Monoclinic Nb2Ta2VAl from first principles

This crystal was modelled from Nb2V3Al (R-3m) by replacing 66.7% of the V by Ta in an ordered pattern.

r2SCAN: meta-GGA DFT (VASP), gave the structure
HSE06: hybrid DFT (VASP), at the r2SCAN geometry
RPA@r2SCAN: random-phase approximation (VASP), at the r2SCAN geometry
PET-MAD-S 1.6: machine-learned potential, relaxed for itself

Computing times, on virtual CPUs of a shared Intel Xeon server
Method | k-points | One run
r2SCAN (VASP) | 9×9×9 | not given
r2SCAN (GPAW) | 9×9×9 | 5.1 min on 8 CPUs
SCAN (VASP) | 9×9×9 | not given
mBEEF (VASP) | 9×9×9 | not given
HSE06 (VASP) | 8×8×8 | not given
RPA@r2SCAN (VASP) | n/a | not given
PET-MAD-S 1.6 | n/a | under 1 s on 1 CPU
One run is the wall time to compute the 6-atom cell from scratch, at fixed geometry with those k-points, plus any analysis of its bands, orbitals and charges, which differs between methods. HSE06 (VASP) takes its exact exchange from every second k-point along each axis. The RPA's time for a cell covers about twenty starts of its program, on the primitive cell and several k-meshes, which count as one run.

The RPA's numerical error is about 5 meV per atom in a crystal with a clear gap and 15 in one without, or at times three times that, so it doesn't resolve smaller differences. HSE06 tends to make a metal's bands too wide and its moments too large, so a GGA is often nearer to measurement. The density of states is a broadened average over interpolated bands, and can be 20% or more from the value at the Fermi level itself.

The crystal is monoclinic (C2/m). Its primitive cell in POSCAR format:
Nb2Ta2VAl
1.0
2.4534 1.4164 4.4381
-2.6268 1.5451 4.4939
0.0247 -3.0474 4.4939
Al Ta V Nb
1 2 1 2
Direct
0 0 0
0 0 0.5
0 0.5 0
0.5 0 0
0.3678 0.3746 0.3746
0.6322 0.6254 0.6254

Property | Method and value
Formation energy (eV/atom) | r2SCAN gives −0.035, RPA@r2SCAN gives −0.011, PET-MAD-S 1.6 gives −0.030
Volume per atom (Å³) | r2SCAN gives 17.14, PET-MAD-S 1.6 gives 17.38
Bulk modulus (GPa) | PET-MAD-S 1.6 gives 159
Density of states within 0.4 eV of E_F (states/eV per atom) | r2SCAN gives 0.93, HSE06 gives 0.74

It has no band gap in r2SCAN, and the states at the Fermi level are mainly V d, Nb d and Ta d. It has none in HSE06 either.

At 0 K, PET-MAD-S 1.6 finds no imaginary vibration in a supercell of 48 atoms. Its r2SCAN energy of mixing from Nb2V3Al and Nb2Ta3Al in the R-3m structure is −5 meV/atom. In RPA@r2SCAN (VASP), at the r2SCAN geometry, this crystal's energy of mixing from Nb2V3Al and Nb2Ta3Al in the R-3m structure is −6.9 meV/atom. Between two structures, the frozen 4f shell of Ta can add up to 5 meV per atom for each 1% by which their volumes differ.